Relaxed structures: AcN

Biaxial strain was applied to AcN in the (0001) plane. Positive strain is tensile. The atoms and the rest of the lattice relaxed, so that the only stress is the imposed one.

AcN (P63mc), relaxed in LDA (our DFT code):
{"group": "P6_3mc", "cell": {"a": 4.22, "c": 6.155}, "sites": [["Ac", "2b", "1/3", "2/3", 0.5167], ["N", "2b", "1/3", "2/3", 0.1083]]}

AcN (P63mc), relaxed in TPSS (VASP):
{"group": "P6_3mc", "cell": {"a": 4.306, "c": 6.219}, "sites": [["Ac", "2b", "1/3", "2/3", 0.518], ["N", "2b", "1/3", "2/3", 0.107]]}

AcN (P63mc), -0.75% biaxial strain in the (0001) plane, relaxed in r2SCAN (our DFT code):
{"group": "P6_3mc", "cell": {"a": 4.254, "c": 6.355}, "sites": [["Ac", "2b", "1/3", "2/3", 0.5134], ["N", "2b", "1/3", "2/3", 0.1116]]}

AcN (P63mc), -0.75% biaxial strain in the (0001) plane, relaxed in PBEsol (VASP):
{"group": "P6_3mc", "cell": {"a": 4.211, "c": 6.297}, "sites": [["Ac", "2b", "1/3", "2/3", 0.5134], ["N", "2b", "1/3", "2/3", 0.1116]]}

AcN (P63mc), -0.75% biaxial strain in the (0001) plane, relaxed in LDA (our DFT code):
{"group": "P6_3mc", "cell": {"a": 4.185, "c": 6.244}, "sites": [["Ac", "2b", "1/3", "2/3", 0.5138], ["N", "2b", "1/3", "2/3", 0.1112]]}

AcN (P63mc), -0.75% biaxial strain in the (0001) plane, relaxed in TPSS (VASP):
{"group": "P6_3mc", "cell": {"a": 4.273, "c": 6.305}, "sites": [["Ac", "2b", "1/3", "2/3", 0.5152], ["N", "2b", "1/3", "2/3", 0.1098]]}

AcN (P63mc), +0.75% biaxial strain in the (0001) plane, relaxed in r2SCAN (our DFT code):
{"group": "P6_3mc", "cell": {"a": 4.319, "c": 6.19}, "sites": [["Ac", "2b", "1/3", "2/3", 0.5186], ["N", "2b", "1/3", "2/3", 0.1064]]}

AcN (P63mc), +0.75% biaxial strain in the (0001) plane, relaxed in PBEsol (VASP):
{"group": "P6_3mc", "cell": {"a": 4.275, "c": 6.134}, "sites": [["Ac", "2b", "1/3", "2/3", 0.5187], ["N", "2b", "1/3", "2/3", 0.1063]]}

AcN (P63mc), +0.75% biaxial strain in the (0001) plane, relaxed in LDA (our DFT code):
{"group": "P6_3mc", "cell": {"a": 4.249, "c": 6.081}, "sites": [["Ac", "2b", "1/3", "2/3", 0.5192], ["N", "2b", "1/3", "2/3", 0.1058]]}

AcN (P63mc), +0.75% biaxial strain in the (0001) plane, relaxed in TPSS (VASP):
{"group": "P6_3mc", "cell": {"a": 4.338, "c": 6.131}, "sites": [["Ac", "2b", "1/3", "2/3", 0.5211], ["N", "2b", "1/3", "2/3", 0.1039]]}

AcN (P63mc), +1.5% biaxial strain in the (0001) plane, relaxed in r2SCAN (our DFT code):
{"group": "P6_3mc", "cell": {"a": 4.351, "c": 6.106}, "sites": [["Ac", "2b", "1/3", "2/3", 0.5215], ["N", "2b", "1/3", "2/3", 0.1035]]}

AcN (P63mc), +1.5% biaxial strain in the (0001) plane, relaxed in PBEsol (VASP):
{"group": "P6_3mc", "cell": {"a": 4.307, "c": 6.052}, "sites": [["Ac", "2b", "1/3", "2/3", 0.5216], ["N", "2b", "1/3", "2/3", 0.1034]]}

AcN (P63mc), +1.5% biaxial strain in the (0001) plane, relaxed in LDA (our DFT code):
{"group": "P6_3mc", "cell": {"a": 4.28, "c": 6.0}, "sites": [["Ac", "2b", "1/3", "2/3", 0.5221], ["N", "2b", "1/3", "2/3", 0.1029]]}

AcN (P63mc), +1.5% biaxial strain in the (0001) plane, relaxed in TPSS (VASP):
{"group": "P6_3mc", "cell": {"a": 4.37, "c": 6.045}, "sites": [["Ac", "2b", "1/3", "2/3", 0.5242], ["N", "2b", "1/3", "2/3", 0.1008]]}

AcN (P63mc), +1.5% biaxial strain in the (0001) plane, other dimensions held, relaxed in r2SCAN (our DFT code):
{"group": "P6_3mc", "cell": {"a": 4.351, "c": 6.274}, "sites": [["Ac", "2b", "1/3", "2/3", 0.5169], ["N", "2b", "1/3", "2/3", 0.1081]]}

AcN (P63mc), +1.5% biaxial strain in the (0001) plane, other dimensions held, relaxed in PBEsol (VASP):
{"group": "P6_3mc", "cell": {"a": 4.307, "c": 6.219}, "sites": [["Ac", "2b", "1/3", "2/3", 0.517], ["N", "2b", "1/3", "2/3", 0.108]]}

AcN (P63mc), +1.5% biaxial strain in the (0001) plane, other dimensions held, relaxed in LDA (our DFT code):
{"group": "P6_3mc", "cell": {"a": 4.28, "c": 6.166}, "sites": [["Ac", "2b", "1/3", "2/3", 0.5175], ["N", "2b", "1/3", "2/3", 0.1075]]}

AcN (P63mc), +1.5% biaxial strain in the (0001) plane, other dimensions held, relaxed in TPSS (VASP):
{"group": "P6_3mc", "cell": {"a": 4.37, "c": 6.218}, "sites": [["Ac", "2b", "1/3", "2/3", 0.5191], ["N", "2b", "1/3", "2/3", 0.1059]]}
